Ba2SrCdS4 (Cmmm)

This crystal was derived from Sr3CaS4 (Cmmm) by replacing 66.7% of the Sr by Ba in an ordered pattern, then replacing Ca by Cd.

The geometry is from r2SCAN (our DFT code, 500 eV cutoff) under symmetry constraints. Single-point runs followed with G0W0@r2SCAN (VASP). Values from PBEsol (our DFT code) follow a separate relaxation.

Computing times, on virtual CPUs of a shared AMD EPYC server
Method | k-points | One run
r2SCAN (our DFT code) | 4×4×6 | 52 s on 1 CPU
PBEsol (our DFT code) | 4×4×6 | 34 s on 1 CPU
r2SCAN+rVV10 (VASP) | 4×4×6 | not given
mTASK (VASP) | 4×4×6 | not given
HSE06 (our DFT code) | 2×2×3 | 37 s on 1 CPU
RS-DDH (our DFT code) | 2×2×3 | 36 s on 1 CPU
G0W0@r2SCAN (VASP) | 2×2×4 | not given
evGW0@r2SCAN (VASP) | 2×2×4 | not given
One run is the wall time to compute the 8-atom cell from scratch, at fixed geometry with those k-points, plus any analysis of its bands, orbitals and charges, which differs between methods. One run of RS-DDH (our DFT code) leaves out the run for its permittivity.

A machine-learned potential finds that this structure, once disturbed, distorts and gains at least 30 meV per atom. The G0W0@r2SCAN gap is rough, as its basis and k-mesh aren't fully converged. The formation energy's elemental references include the S8 molecule.

Orthorhombic, Cmmm (No. 65), with a = 8.641 Å, b = 12.645 Å, c = 4.275 Å
S 4h (0.282, 0, 1/2), 4i (0, 0.2323, 0)
Cd 2b (0, 1/2, 0)
Sr 2a (0, 0, 0)
Ba 4f (1/4, 1/4, 1/2)

Ba has 6 S at 3.05 to 3.17 Å; Sr has 6 S at 2.94 to 3.24 Å; Cd has 6 S at 2.85 to 3.39 Å.

Property | r2SCAN | G0W0@r2SCAN | PBEsol
Band gap (eV) | 1.76 | 2.64 | 1.29
Formation energy (eV/atom) | −1.897 | n/a | −1.647
Volume per atom (Å³) | 29.19 | n/a | 28.06
Harmonic-mean electron mass (m_e) | 0.257 | n/a | 0.215
Harmonic-mean hole mass (m_e) | 0.61 | n/a | n/a
Long-wavelength refractive index | 2.26 | n/a | n/a

In r2SCAN the gap is direct; the valence edge is mainly S p. The self-consistent evGW0@r2SCAN in the program VASP gives a band gap of 2.74 eV. mTASK in the program VASP disagrees on the harmonic-mean electron mass, giving 0.397 m_e.

At 0 K, r2SCAN finds it unstable, with imaginary vibration at the zone centre (down to 57i cm⁻¹).